Relaxed structures: Si

Hydrostatic pressure was applied to Si. The atoms and the lattice relaxed at each pressure.

Si (Fd-3m), at 1.5 GPa, relaxed in PBEsol (VASP):
{"group": "Fd-3m", "origin": 2, "cell": {"a": 5.407}, "sites": [["Si", "8a", 0.125, 0.125, 0.125]]}

Si (Fd-3m), at 3 GPa, relaxed in PBEsol (VASP):
{"group": "Fd-3m", "origin": 2, "cell": {"a": 5.381}, "sites": [["Si", "8a", 0.125, 0.125, 0.125]]}

Si (Fd-3m), at 4.5 GPa, relaxed in PBEsol (VASP):
{"group": "Fd-3m", "origin": 2, "cell": {"a": 5.357}, "sites": [["Si", "8a", 0.125, 0.125, 0.125]]}

Si (Fd-3m), at 6 GPa, relaxed in PBEsol (VASP):
{"group": "Fd-3m", "origin": 2, "cell": {"a": 5.333}, "sites": [["Si", "8a", 0.125, 0.125, 0.125]]}
